Relaxed structures: LaYO2I2

Sheets with different numbers of (001) layers were taken from layered LaYO2I2, stacked as in the bulk. Indices refer to the conventional cell of the ordered crystal (Imma). On the tetragonal axes of the simpler crystal in which La and Y aren't told apart, (001) is of the type {001}. Each sheet stands free in vacuum, and its atoms and in-plane lattice relaxed.

A sheet of LaYO2I2 (Imma), 1 layer, relaxed in PBE+D3(BJ):
12
Lattice="5.6872 0 0 0 5.7 0 0 0 19.0902" pbc="T T F"
I 4.265 1.425 6.465
I 1.422 4.275 6.493
La 4.265 4.275 8.31
Y 1.422 1.425 8.496
O 0 0.047 9.545
O 2.844 0.047 9.545
O 0 2.803 9.545
O 2.844 2.803 9.545
Y 4.265 1.425 10.594
La 1.422 4.275 10.78
I 1.422 1.425 12.625
I 4.265 4.275 12.598

A sheet of LaYO2I2 (Imma), 2 layers, relaxed in PBE+D3(BJ):
24
Lattice="5.6905 0 0 0 5.7044 0 0 0 28.1936" pbc="T T F"
I 4.268 1.426 6.465
I 1.423 4.278 6.492
La 4.268 4.278 8.308
Y 1.423 1.426 8.494
O 0 0.047 9.541
O 2.845 0.047 9.541
O 0 2.805 9.541
O 2.845 2.805 9.541
Y 4.268 1.426 10.588
La 1.423 4.278 10.775
I 1.423 1.426 12.589
I 4.268 4.278 12.571
I 4.268 1.426 15.623
I 1.423 4.278 15.604
La 1.423 1.426 17.419
Y 4.268 4.278 17.606
O 0 2.899 18.653
O 2.845 2.899 18.653
O 0 5.657 18.653
O 2.845 5.657 18.653
Y 1.423 4.278 19.7
La 4.268 1.426 19.885
I 1.423 1.426 21.702
I 4.268 4.278 21.729
